Crystal record: Li2YLuF8 (I-4)

Li2YLuF8 was derived from LiYF4 (P-1) by replacing 50% of the Y by Lu in an ordered pattern.

Method
Structure relaxed by PBEsol in the program VASP. Also run on that structure: the hybrid HSE06@PBE (GPAW) and r2SCAN (GPAW). Relaxed separately: the machine-learned potential PET-MAD-S 1.6+D3(BJ).

Computing times, on virtual CPUs of a shared Intel Xeon server
Method | k-points | One run
PBEsol (VASP) | 6×6×6 | not given
r2SCAN (GPAW) | 6×6×6 | 13 min on 8 CPUs
HSE06@PBE (GPAW) | 3×3×3 | 3 min on 2 CPUs
PET-MAD-S 1.6+D3(BJ) | n/a | under 1 s on 1 CPU
One run is the wall time to compute the 12-atom cell from scratch, at fixed geometry with those k-points, plus any analysis of its bands, orbitals and charges, which differs between methods.

Structure
The crystal is tetragonal, I-4 (No. 82), with a = 5.140 Å, c = 10.579 Å. Its sites are Li 2b (0, 0, 1/2), 2c (0, 1/2, 1/4); F 8g (0.283, 0.164, 0.4179), 8g (0.169, 0.218, 0.1698); Lu 2d (1/2, 0, 1/4); Y 2a (0, 0, 0). Li has 4 F at 1.89 Å; Y has 8 F at 2.23 to 2.29 Å; Lu has 8 F at 2.21 to 2.26 Å.

Properties
Band gap (eV): PBEsol gives 7.33, HSE06@PBE gives 10.34, r2SCAN gives 8.14
Formation energy (eV/atom): PBEsol gives −3.762, PET-MAD-S 1.6+D3(BJ) gives −4.088
Volume per atom (Å³): PBEsol gives 11.65, PET-MAD-S 1.6+D3(BJ) gives 11.52
Mean static permittivity: PBEsol gives 8.1
Bulk modulus (GPa): PBEsol gives 88, PET-MAD-S 1.6+D3(BJ) gives 89
Harmonic-mean electron mass (m_e): PBEsol gives 0.579, r2SCAN gives 0.594
Long-wavelength refractive index: PBEsol gives 1.54
Shear modulus (GPa): PBEsol gives 33, PET-MAD-S 1.6+D3(BJ) gives 35

In PBEsol the gap is indirect; the valence edge is mainly Lu f and F p; the conduction edge is mainly F s, Lu s and Y s.

Stability
At 0 K, PBEsol finds no imaginary vibration at the zone centre.